Relaxed structures: Hf4CrN5

Biaxial strain was applied to Hf4CrN5 in the (001) plane. Positive strain is tensile. The atoms and the rest of the lattice relaxed, so that the only stress is the imposed one.

Hf4CrN5 (I4/m), -1% biaxial strain in the (001) plane, spin-polarized, relaxed in PBEsol (VASP):
{"group": "I4/m", "cell": {"a": 6.916, "c": 4.476}, "sites": [["Cr", "2a", 0, 0, 0], ["Hf", "8h", 0.106, 0.2991, 0.5], ["N", "2b", 0, 0, 0.5], ["N", "8h", 0.0981, 0.297, 0]]}

Hf4CrN5 (I4/m), -2% biaxial strain in the (001) plane, spin-polarized, relaxed in PBEsol (VASP):
{"group": "I4/m", "cell": {"a": 6.846, "c": 4.492}, "sites": [["Cr", "2a", 0, 0, 0], ["Hf", "8h", 0.1053, 0.2994, 0.5], ["N", "2b", 0, 0, 0.5], ["N", "8h", 0.098, 0.2961, 0]]}

Hf4CrN5 (I4/m), -3% biaxial strain in the (001) plane, spin-polarized, relaxed in PBEsol (VASP):
{"group": "I4/m", "cell": {"a": 6.776, "c": 4.508}, "sites": [["Cr", "2a", 0, 0, 0], ["Hf", "8h", 0.1046, 0.2997, 0.5], ["N", "2b", 0, 0, 0.5], ["N", "8h", 0.098, 0.2951, 0]]}

Hf4CrN5 (I4/m), -3% biaxial strain in the (001) plane, other dimensions held, spin-polarized, relaxed in PBEsol (VASP):
{"group": "I4/m", "cell": {"a": 6.776, "c": 4.461}, "sites": [["Cr", "2a", 0, 0, 0], ["Hf", "8h", 0.1046, 0.2994, 0.5], ["N", "2b", 0, 0, 0.5], ["N", "8h", 0.098, 0.2954, 0]]}
